Relaxed structures from a DFT study of interstitial O in GaP (F-43m); neutral

They can include metastable forms, forms that only their symmetry keeps from distorting, and reference structures, such as a clean host or a free molecule. Many lattices were held, and may come from another functional.

A supercell with the defect (32 Ga, 1 O and 32 P atoms), relaxed in r2SCAN:
65
Lattice="0 10.9335 0 -10.9335 0 0 0 0 10.9335" pbc="T T T"
Ga -10.899 0.022 0.002
Ga -2.734 2.729 0.018
Ga -0.086 5.543 0.036
Ga -8.204 8.201 0.01
Ga -2.741 8.203 0.01
Ga -5.422 10.882 0
Ga -8.503 2.983 0.271
P -4.098 1.35 1.375
P -6.812 4.11 1.399
P -1.396 4.11 1.399
P -9.574 6.84 1.385
P -4.111 6.832 1.371
P -6.847 9.581 1.375
P -1.349 9.566 1.353
P -9.673 1.384 1.505
Ga -8.211 5.457 2.746
Ga -5.484 8.196 2.731
Ga -0.008 8.204 2.746
Ga -2.719 10.919 2.729
Ga -8.209 0.011 2.759
Ga -5.465 2.704 2.754
Ga -0.084 2.747 2.83
Ga -2.762 5.469 2.758
P -1.402 1.343 4.15
P -6.831 1.356 4.124
P -9.573 4.096 4.129
P -4.112 4.082 4.121
P -6.83 6.792 4.081
P -1.366 6.822 4.111
P -4.082 9.541 4.082
P -9.572 9.56 4.111
Ga -8.221 8.123 5.412
Ga -5.442 10.901 5.443
Ga -10.924 0 5.492
Ga -8.203 2.721 5.491
Ga -2.739 2.722 5.49
Ga -5.484 5.442 5.485
Ga -0.008 5.457 5.493
Ga -2.728 8.185 5.474
P -6.78 9.42 6.709
P -4.078 1.329 6.823
P -9.572 6.821 6.85
P -4.082 6.793 6.83
P -1.355 9.551 6.84
P -9.535 1.336 6.865
P -6.847 4.085 6.87
P -1.349 4.065 6.855
Ga -8.133 10.746 8.035
Ga -10.9 2.714 8.245
Ga -5.418 2.71 8.169
Ga -2.719 5.44 8.208
Ga -8.209 5.469 8.235
Ga -10.923 8.203 8.222
Ga -5.443 8.154 8.191
Ga -2.708 10.918 8.207
P -6.681 1.105 9.325
P -1.362 1.363 9.585
P -4.097 4.085 9.573
P -9.675 4.217 9.608
P -6.831 6.835 9.579
P -1.403 6.862 9.565
P -4.08 9.536 9.551
P -9.534 9.575 9.559
O -7.98 1.739 9.946
Ga -5.464 5.464 10.927

A supercell with the defect (108 Ga, 1 O and 108 P atoms), relaxed in r2SCAN:
217
Lattice="0 16.4002 0 -16.4002 0 0 0 0 16.4002" pbc="T T T"
Ga -5.465 0 -0.001
Ga -2.735 2.743 0.01
Ga -5.468 5.469 0.002
Ga -0.096 5.564 0.028
Ga -13.675 8.209 0.008
Ga -8.199 8.201 -0.001
Ga -2.768 8.236 0.01
Ga -10.932 10.935 -0.001
Ga -5.468 10.941 0.002
Ga -0.001 10.94 0.002
Ga -2.724 13.675 0.002
Ga -13.966 3.01 0.272
P -9.571 1.363 1.362
P -4.101 1.369 1.368
P -12.289 4.149 1.417
P -6.834 4.098 1.365
P -1.397 4.124 1.392
P -9.567 6.83 1.363
P -4.116 6.847 1.373
P -15.05 6.858 1.385
P -12.301 9.571 1.368
P -6.839 9.574 1.366
P -1.374 9.58 1.371
P -15.029 12.307 1.363
P -9.573 12.309 1.365
P -4.098 12.308 1.364
P -6.836 15.034 1.362
P -1.347 15.047 1.354
P -12.309 15.054 1.362
P -15.136 1.397 1.492
Ga -13.673 0.022 2.747
Ga -8.201 0.003 2.732
Ga -2.73 -0.001 2.727
Ga -10.936 2.722 2.743
Ga -5.468 2.735 2.736
Ga -8.201 5.465 2.731
Ga -10.935 8.2 2.729
Ga -5.479 8.209 2.739
Ga -0.012 8.221 2.75
Ga -13.668 10.939 2.734
Ga -8.207 10.939 2.73
Ga -2.738 10.944 2.737
Ga -16.398 13.674 2.729
Ga -10.944 13.68 2.729
Ga -5.468 13.67 2.73
Ga -0.088 2.759 2.823
Ga -13.681 5.504 2.77
Ga -2.76 5.484 2.752
P -12.303 1.372 4.115
P -6.833 1.366 4.101
P -15.049 4.117 4.123
P -9.567 4.097 4.098
P -4.116 4.105 4.114
P -12.3 6.849 4.116
P -6.841 6.835 4.102
P -1.375 6.843 4.11
P -15.036 9.579 4.108
P -9.568 9.565 4.094
P -4.103 9.571 4.101
P -12.301 12.305 4.099
P -6.833 12.3 4.094
P -1.366 12.308 4.098
P -15.035 15.038 4.102
P -9.568 15.036 4.098
P -4.098 15.033 4.093
P -1.419 1.363 4.15
Ga -10.93 -0.001 5.471
Ga -5.46 0 5.461
Ga -0.004 0.002 5.473
Ga -13.675 2.741 5.477
Ga -8.198 2.733 5.468
Ga -2.764 2.742 5.499
Ga -10.935 5.463 5.467
Ga -5.479 5.472 5.476
Ga -0.011 5.481 5.486
Ga -13.674 8.204 5.471
Ga -8.205 8.2 5.467
Ga -2.74 8.207 5.474
Ga -10.935 10.93 5.458
Ga -5.469 10.935 5.466
Ga -0.005 10.942 5.47
Ga -13.67 13.668 5.467
Ga -8.198 13.665 5.458
Ga -2.734 13.67 5.464
P -15.036 1.367 6.839
P -9.563 1.366 6.835
P -4.11 1.362 6.849
P -12.301 4.101 6.839
P -6.838 4.099 6.841
P -1.372 4.103 6.846
P -15.036 6.839 6.845
P -9.568 6.828 6.832
P -4.103 6.834 6.838
P -12.295 9.554 6.822
P -6.832 9.563 6.83
P -1.367 9.57 6.837
P -15.035 12.301 6.834
P -9.56 12.291 6.82
P -4.097 12.299 6.83
P -12.299 15.031 6.832
P -6.823 15.027 6.821
P -1.37 15.032 6.834
Ga -2.728 0.001 8.206
Ga -10.932 2.732 8.202
Ga -5.464 2.735 8.203
Ga 0 2.735 8.208
Ga -13.668 5.466 8.207
Ga -8.207 5.464 8.205
Ga -2.737 5.47 8.21
Ga -10.935 8.19 8.199
Ga -5.469 8.199 8.202
Ga -0.005 8.202 8.208
Ga -13.671 10.906 8.174
Ga -8.197 10.928 8.195
Ga -2.733 10.935 8.201
Ga -10.927 13.653 8.182
Ga -5.46 13.665 8.196
Ga -0.004 13.668 8.199
Ga -13.666 16.396 8.2
Ga -8.184 16.395 8.184
P -12.287 12.25 9.517
P -9.543 15.014 9.536
P -12.296 1.361 9.566
P -6.817 1.358 9.554
P -1.36 1.365 9.574
P -15.028 4.096 9.576
P -9.572 4.099 9.574
P -4.097 4.098 9.574
P -12.301 6.83 9.574
P -6.833 6.827 9.566
P -1.365 6.831 9.575
P -15.035 9.566 9.568
P -9.56 9.553 9.558
P -4.097 9.563 9.566
P -6.824 12.291 9.558
P -1.366 12.3 9.567
P -15.035 15.029 9.563
P -4.092 15.03 9.565
Ga -16.386 0.008 10.945
Ga -13.661 2.724 10.943
Ga -8.175 2.729 10.907
Ga -2.724 2.735 10.942
Ga -16.398 5.462 10.942
Ga -5.467 5.464 10.935
Ga -13.67 8.198 10.936
Ga -8.198 8.191 10.932
Ga -2.734 8.197 10.936
Ga -10.928 10.915 10.921
Ga -5.46 10.929 10.932
Ga -0.003 10.932 10.934
Ga -13.673 13.59 10.855
Ga -8.187 13.656 10.923
Ga -2.725 13.669 10.936
Ga -10.908 16.376 10.89
Ga -5.454 16.398 10.93
Ga -10.945 5.459 10.95
P -9.517 1.335 12.246
P -12.246 14.898 12.164
P -15 1.349 12.322
P -4.094 1.367 12.303
P -12.307 4.089 12.326
P -6.834 4.096 12.3
P -1.347 4.087 12.315
P -15.033 6.833 12.307
P -9.568 6.83 12.303
P -4.098 6.827 12.299
P -12.299 9.565 12.298
P -6.824 9.554 12.294
P -1.369 9.567 12.299
P -15.034 12.296 12.295
P -9.543 12.27 12.281
P -4.092 12.298 12.296
P -6.815 15.02 12.288
P -1.358 15.037 12.304
Ga -13.599 16.225 13.495
Ga -10.86 2.708 13.602
Ga -10.91 13.624 13.643
Ga -2.724 0.004 13.671
Ga -16.368 2.729 13.704
Ga -5.465 2.732 13.667
Ga -13.674 5.474 13.694
Ga -8.2 5.465 13.669
Ga -2.731 5.461 13.666
Ga -10.931 8.203 13.667
Ga -5.461 8.195 13.666
Ga -0.003 8.206 13.669
Ga -13.666 10.933 13.663
Ga -8.185 10.917 13.662
Ga -2.728 10.938 13.667
Ga -16.387 13.677 13.674
Ga -5.454 13.663 13.665
Ga -8.175 16.385 13.651
P -12.128 1.116 14.772
P -6.833 1.363 15.03
P -1.363 1.376 15.043
P -9.569 4.093 15.028
P -4.101 4.101 15.036
P -12.303 6.847 15.04
P -6.832 6.833 15.033
P -1.424 6.889 15.03
P -15.036 9.572 15.034
P -9.563 9.567 15.033
P -4.114 9.585 15.029
P -12.296 12.298 15.028
P -6.823 12.292 15.025
P -1.361 12.307 15.032
P -9.531 14.993 15.004
P -4.095 15.036 15.034
P -15 15.052 15.017
P -15.148 4.234 15.071
O -13.394 1.812 15.39
Ga -16.369 0.033 16.395
Ga -8.201 2.731 16.398
Ga -10.936 5.474 16.387
Ga -8.183 13.648 16.393
Ga -13.662 13.673 16.392
Ga -10.878 16.346 16.383

A supercell with the defect (32 Ga, 1 O and 32 P atoms), relaxed in HSE06 with r2SCAN's correction to the forces for the k-mesh:
65
Lattice="0 10.9251 0 -10.9251 0 0 0 0 10.9251" pbc="T T T"
Ga -2.731 2.74 0.007
Ga -0.076 5.544 0.024
Ga -2.728 8.201 0.003
Ga -8.492 2.992 0.268
P -1.345 9.574 1.342
P -4.093 1.363 1.36
P -6.806 4.13 1.395
P -1.392 4.121 1.386
P -9.563 6.85 1.371
P -4.105 6.841 1.36
P -6.837 9.59 1.358
P -9.671 1.401 1.497
Ga -8.202 0.027 2.741
Ga -2.716 -0.001 2.716
Ga -5.46 2.716 2.739
Ga -8.206 5.472 2.738
Ga -2.758 5.478 2.745
Ga -5.478 8.206 2.716
Ga -0.006 8.211 2.733
Ga -0.089 2.76 2.822
P -6.825 1.37 4.108
P -1.403 1.356 4.138
P -9.566 4.109 4.116
P -4.105 4.091 4.105
P -6.821 6.805 4.069
P -1.362 6.831 4.096
P -4.077 9.549 4.068
P -9.56 9.568 4.094
Ga -8.213 8.133 5.399
Ga -5.438 10.907 5.428
Ga -10.913 0.012 5.474
Ga -8.196 2.733 5.474
Ga -2.739 2.732 5.48
Ga -5.476 5.451 5.467
Ga -0.008 5.467 5.48
Ga -2.724 8.193 5.459
P -6.771 9.43 6.695
P -4.077 1.341 6.81
P -9.526 1.35 6.845
P -6.839 4.099 6.85
P -1.347 4.076 6.84
P -9.562 6.832 6.832
P -4.076 6.801 6.812
P -1.35 9.558 6.822
Ga -8.127 10.755 8.018
Ga -10.892 2.724 8.226
Ga -5.42 2.723 8.155
Ga -2.717 5.448 8.193
Ga -8.2 5.48 8.214
Ga -10.913 8.21 8.206
Ga -5.436 8.16 8.173
Ga -2.703 10.922 8.189
P -6.665 1.108 9.311
P -1.393 6.864 9.546
P -4.061 9.53 9.53
P -9.526 9.584 9.54
P -1.36 1.376 9.566
P -4.095 4.096 9.555
P -9.655 4.219 9.585
P -6.824 6.844 9.56
O -7.94 1.708 9.997
Ga -10.89 0.037 10.918
Ga -5.46 5.474 10.91
Ga -8.195 8.21 10.923
Ga -5.398 10.874 10.907

A supercell with the defect (32 Ga, 1 O and 32 P atoms), relaxed in PBEsol with r2SCAN's correction to the forces for the k-mesh:
65
Lattice="0 10.9486 0 -10.9486 0 0 0 0 10.9486" pbc="T T T"
Ga -2.735 2.745 0.011
Ga -0.092 5.57 0.029
Ga -8.213 8.223 0.003
Ga -2.749 8.236 0.001
Ga -5.442 10.92 0
Ga -8.513 3.004 0.264
P -1.342 9.594 1.341
P -4.098 1.366 1.369
P -6.807 4.126 1.387
P -1.393 4.129 1.392
P -9.583 6.861 1.378
P -4.111 6.857 1.364
P -6.855 9.603 1.372
P -9.676 1.395 1.498
Ga -8.218 5.468 2.734
Ga -5.488 8.218 2.729
Ga -0.006 8.227 2.741
Ga -2.716 10.944 2.721
Ga -8.216 0.02 2.759
Ga -5.465 2.719 2.753
Ga -0.08 2.763 2.826
Ga -2.763 5.489 2.755
P -6.836 1.371 4.123
P -1.401 1.356 4.145
P -9.58 4.114 4.124
P -4.113 4.103 4.12
P -6.836 6.809 4.073
P -1.363 6.844 4.107
P -9.585 9.587 4.108
P -4.08 9.568 4.076
Ga -8.235 8.139 5.404
Ga -5.444 10.93 5.443
Ga -10.937 0.014 5.493
Ga -8.212 2.736 5.492
Ga -2.739 2.739 5.49
Ga -5.491 5.461 5.487
Ga -0.004 5.476 5.492
Ga -2.729 8.209 5.474
P -6.78 9.436 6.698
P -4.078 1.343 6.824
P -4.082 6.815 6.83
P -1.353 9.578 6.841
P -9.542 1.349 6.867
P -6.852 4.103 6.872
P -1.341 4.079 6.856
P -9.582 6.843 6.851
Ga -8.142 10.76 8.027
Ga -5.42 2.728 8.174
Ga -8.217 5.487 8.239
Ga -2.716 5.458 8.208
Ga -10.935 8.227 8.226
Ga -5.446 8.178 8.195
Ga -2.708 10.946 8.212
Ga -10.906 2.728 8.252
P -6.698 1.123 9.321
P -1.36 1.379 9.59
P -4.095 4.106 9.576
P -9.69 4.244 9.613
P -6.836 6.859 9.583
P -1.409 6.892 9.566
P -9.541 9.602 9.561
P -4.094 9.575 9.556
O -8.029 1.77 9.897
Ga -10.907 0.036 10.94
Ga -5.464 5.487 10.931
